Relaxed structures: Cu2CdSiTe4

In Cu2CdSiTe4 at 4 GPa, every Cd atom was replaced by Mn, Zn or Hg. Each began in the structure of Cu2CdSiTe4, and the atoms and the lattice relaxed at 4 GPa within its symmetry.

Cu2MnSiTe4 (I-42m), at 4 GPa, spin-polarized, relaxed in PBEsol (VASP):
{"group": "I-42m", "cell": {"a": 5.884, "c": 11.416}, "sites": [["Cu", "4d", 0, 0.5, 0.25], ["Mn", "2a", 0, 0, 0], ["Si", "2b", 0, 0, 0.5], ["Te", "8i", 0.2439, 0.2439, 0.3691]]}

Cu2ZnSiTe4 (I-42m), at 4 GPa, relaxed in PBEsol (VASP):
{"group": "I-42m", "cell": {"a": 5.829, "c": 11.564}, "sites": [["Cu", "4d", 0, 0.5, 0.25], ["Si", "2b", 0, 0, 0.5], ["Te", "8i", 0.2443, 0.2443, 0.3692], ["Zn", "2a", 0, 0, 0]]}

Cu2HgSiTe4 (I-42m), at 4 GPa, relaxed in PBEsol (VASP):
{"group": "I-42m", "cell": {"a": 5.983, "c": 11.512}, "sites": [["Cu", "4d", 0, 0.5, 0.25], ["Hg", "2a", 0, 0, 0], ["Si", "2b", 0, 0, 0.5], ["Te", "8i", 0.2312, 0.2312, 0.3631]]}
